Relaxed structures: Cs2RbWF6

In Cs2RbWF6, every F atom was replaced by Cl or Br. Each began in the structure of Cs2RbWF6, and the atoms and the lattice relaxed within its symmetry.

Cs2RbWF6 (Fm-3m), relaxed in r2SCAN+D3(BJ):
{"group": "Fm-3m", "cell": {"a": 9.344}, "sites": [["Cs", "8c", 0.25, 0.25, 0.25], ["F", "24e", 0, 0, 0.2807], ["Rb", "4a", 0, 0, 0], ["W", "4b", 0, 0, 0.5]]}

Cs2RbWCl6 (Fm-3m), unstable to distortion according to a learned potential, relaxed in r2SCAN:
{"group": "Fm-3m", "cell": {"a": 10.953}, "sites": [["Cl", "24e", 0, 0, 0.2798], ["Cs", "8c", 0.25, 0.25, 0.25], ["Rb", "4a", 0, 0, 0], ["W", "4b", 0, 0, 0.5]]}

Cs2RbWCl6 (Fm-3m), unstable to distortion according to a learned potential, relaxed in PBEsol:
{"group": "Fm-3m", "cell": {"a": 10.82}, "sites": [["Cl", "24e", 0, 0, 0.2792], ["Cs", "8c", 0.25, 0.25, 0.25], ["Rb", "4a", 0, 0, 0], ["W", "4b", 0, 0, 0.5]]}

Cs2RbWCl6 (Fm-3m), unstable to distortion according to a learned potential, relaxed in r2SCAN+D3(BJ):
{"group": "Fm-3m", "cell": {"a": 10.868}, "sites": [["Cl", "24e", 0, 0, 0.2787], ["Cs", "8c", 0.25, 0.25, 0.25], ["Rb", "4a", 0, 0, 0], ["W", "4b", 0, 0, 0.5]]}

Cs2RbWBr6 (Fm-3m), unstable to distortion according to a learned potential, relaxed in PBEsol:
{"group": "Fm-3m", "cell": {"a": 11.364}, "sites": [["Br", "24e", 0, 0, 0.2771], ["Cs", "8c", 0.25, 0.25, 0.25], ["Rb", "4a", 0, 0, 0], ["W", "4b", 0, 0, 0.5]]}

Cs2RbWBr6 (Fm-3m), unstable to distortion according to a learned potential, relaxed in r2SCAN+D3(BJ):
{"group": "Fm-3m", "cell": {"a": 11.42}, "sites": [["Br", "24e", 0, 0, 0.2765], ["Cs", "8c", 0.25, 0.25, 0.25], ["Rb", "4a", 0, 0, 0], ["W", "4b", 0, 0, 0.5]]}
